Relaxed structures: Ba2Ca7

Films of Ba2Ca7 were cut with (0001), (10-10) or (10-11) faces. Each has the bulk's composition, and bare surfaces. Indices refer to the conventional cell of the ordered crystal (P-31m). On the cubic axes of the simpler crystal in which Ca and Ba aren't told apart, (0001) is of the type {111}, (10-10) is of the type {110} and (10-11) is of the type {311}. The in-plane lattice was held at the bulk's, and all atoms relaxed.

Ba2Ca7 (P-31m), relaxed in optB88-vdW (SIESTA):
{"group": "P-31m", "cell": {"a": 6.782, "c": 9.599}, "sites": [["Ba", "2c", "1/3", "2/3", 0], ["Ca", "1a", 0, 0, 0], ["Ca", "6k", 0, 0.3281, 0.34]]}

The (0001) surface of Ba2Ca7 (P-31m), 9.7 Å film, relaxed in r2SCAN (VASP):
9
Lattice="7.0357 0 0 -3.5179 6.0931 0 0 0 19.6074" pbc="T T F"
Ca 4.736 0 6.495
Ca 1.15 1.992 6.495
Ca -2.368 4.101 6.495
Ca 0 0 9.804
Ba 3.518 2.031 9.804
Ba 0 4.062 9.804
Ca 2.3 0 13.112
Ca -1.15 1.992 13.112
Ca 2.368 4.101 13.112

The (0001) surface of Ba2Ca7 (P-31m), 9.7 Å film, relaxed in PBEsol (VASP):
9
Lattice="6.8624 0 0 -3.4312 5.943 0 0 0 19.6074" pbc="T T F"
Ca 4.607 0 6.605
Ca 1.128 1.953 6.605
Ca -2.304 3.99 6.605
Ca 0 0 9.804
Ba 3.431 1.981 9.804
Ba 0 3.962 9.804
Ca 2.255 0 13.002
Ca -1.128 1.953 13.002
Ca 2.304 3.99 13.002

The (0001) surface of Ba2Ca7 (P-31m), 9.7 Å film, relaxed in optB88-vdW (SIESTA):
9
Lattice="6.7812 0 0 -3.3906 5.8727 0 0 0 19.6074" pbc="T T F"
Ca 4.555 0 6.654
Ca 1.113 1.928 6.654
Ca -2.278 3.945 6.654
Ca 0 0 9.804
Ba 3.391 1.958 9.804
Ba 0 3.915 9.804
Ca 2.226 0 12.953
Ca -1.113 1.928 12.953
Ca 2.278 3.945 12.953

The (10-10) surface of Ba2Ca7 (P-31m), 11.9 Å film, relaxed in r2SCAN (VASP):
18
Lattice="7.0357 0 0 0 9.9702 0 0 0 22.9101" pbc="T T F"
Ba 0 0 5.978
Ca 2.434 3.364 6.635
Ca 4.602 6.606 6.635
Ca 3.518 0 8.316
Ca 5.885 3.381 8.464
Ca 1.15 6.589 8.464
Ba 0 0 10.341
Ca 2.419 3.401 10.422
Ca 4.617 6.57 10.422
Ca 5.936 3.401 12.488
Ca 1.099 6.57 12.488
Ba 3.518 0 12.57
Ca 2.367 3.381 14.446
Ca 4.668 6.589 14.446
Ca 0 0 14.594
Ca 5.952 3.364 16.275
Ca 1.084 6.606 16.275
Ba 3.518 0 16.932

The (10-10) surface of Ba2Ca7 (P-31m), 11.9 Å film, relaxed in PBEsol (VASP):
18
Lattice="6.8624 0 0 0 9.7038 0 0 0 22.9101" pbc="T T F"
Ba 0 0 6.173
Ca 2.36 3.272 6.723
Ca 4.502 6.432 6.723
Ca 3.431 0 8.439
Ca 5.735 3.286 8.537
Ca 1.127 6.417 8.537
Ba 0 0 10.371
Ca 2.338 3.298 10.444
Ca 4.524 6.406 10.444
Ba 3.431 0 12.539
Ca 5.77 3.298 12.466
Ca 1.093 6.406 12.466
Ca 2.304 3.286 14.373
Ca 4.558 6.417 14.373
Ca 0 0 14.471
Ca 5.791 3.272 16.187
Ca 1.071 6.432 16.187
Ba 3.431 0 16.738

The (10-10) surface of Ba2Ca7 (P-31m), 11.9 Å film, relaxed in optB88-vdW (SIESTA):
18
Lattice="6.7812 0 0 0 9.602 0 0 0 22.9101" pbc="T T F"
Ba 0 0 6.271
Ca 2.366 3.194 6.824
Ca 4.415 6.408 6.824
Ca 3.391 0 8.527
Ca 5.681 3.249 8.584
Ca 1.101 6.353 8.584
Ba 0 0 10.349
Ca 2.329 3.256 10.478
Ca 4.453 6.346 10.478
Ca 5.719 3.256 12.432
Ca 1.062 6.346 12.432
Ba 3.391 0 12.561
Ca 2.29 3.249 14.326
Ca 4.491 6.353 14.326
Ca 0 0 14.383
Ca 5.756 3.194 16.086
Ca 1.025 6.408 16.086
Ba 3.391 0 16.639

The (10-11) surface of Ba2Ca7 (P-31m), 10.1 Å film, relaxed in r2SCAN (VASP):
18
Lattice="7.0357 0 0 -3.5179 11.6847 0 0 0 21.522" pbc="T T F"
Ba 0.13 2.134 6.084
Ca -1.205 6.134 6.682
Ca -2.198 9.886 6.719
Ca 3.577 3.127 8.138
Ca 2.348 7.192 8.118
Ca 1.233 11.009 8.231
Ca 1.17 0.306 9.897
Ba 0.009 4.169 9.879
Ca -1.098 8.245 9.932
Ca 4.616 1.322 11.59
Ba 3.509 5.398 11.643
Ca 2.348 9.261 11.625
Ca -1.233 10.242 13.291
Ca 1.17 2.376 13.404
Ca -0.059 6.44 13.384
Ca 4.723 3.433 14.84
Ca 2.198 11.366 14.803
Ba 3.388 7.433 15.438

The (10-11) surface of Ba2Ca7 (P-31m), 10.1 Å film, relaxed in PBEsol (VASP):
18
Lattice="6.8624 0 0 -3.4312 11.3791 0 0 0 21.522" pbc="T T F"
Ba 0.141 2.093 6.241
Ca -1.149 5.975 6.741
Ca -2.158 9.641 6.792
Ca 3.491 3.067 8.227
Ca 2.295 6.982 8.205
Ca 1.191 10.717 8.295
Ca 1.147 0.303 9.917
Ba 0.008 4.079 9.895
Ca -1.092 8.012 9.939
Ca 4.523 1.305 11.582
Ba 3.423 5.237 11.627
Ca 2.285 9.013 11.605
Ca -1.191 9.979 13.227
Ca 1.136 2.335 13.317
Ca -0.06 6.249 13.295
Ca 2.158 11.055 14.73
Ca 4.58 3.342 14.781
Ba 3.29 7.224 15.281

The (10-11) surface of Ba2Ca7 (P-31m), 10.1 Å film, relaxed in optB88-vdW (SIESTA):
18
Lattice="6.7812 0 0 -3.3906 11.2555 0 0 0 21.522" pbc="T T F"
Ba 0.203 2.101 6.356
Ca -1.191 5.87 6.819
Ca -2.156 9.52 6.831
Ca 2.222 6.878 8.223
Ca 3.482 3.021 8.312
Ca 1.186 10.63 8.326
Ca 1.142 0.302 9.944
Ba 0.009 4.013 9.918
Ca -1.087 7.926 9.929
Ca 4.478 1.289 11.593
Ba 3.382 5.203 11.604
Ca 2.248 8.914 11.578
Ca -0.091 6.194 13.21
Ca -1.186 9.841 13.196
Ca 1.169 2.337 13.299
Ca 4.582 3.345 14.703
Ca 2.156 10.951 14.691
Ba 3.188 7.114 15.166
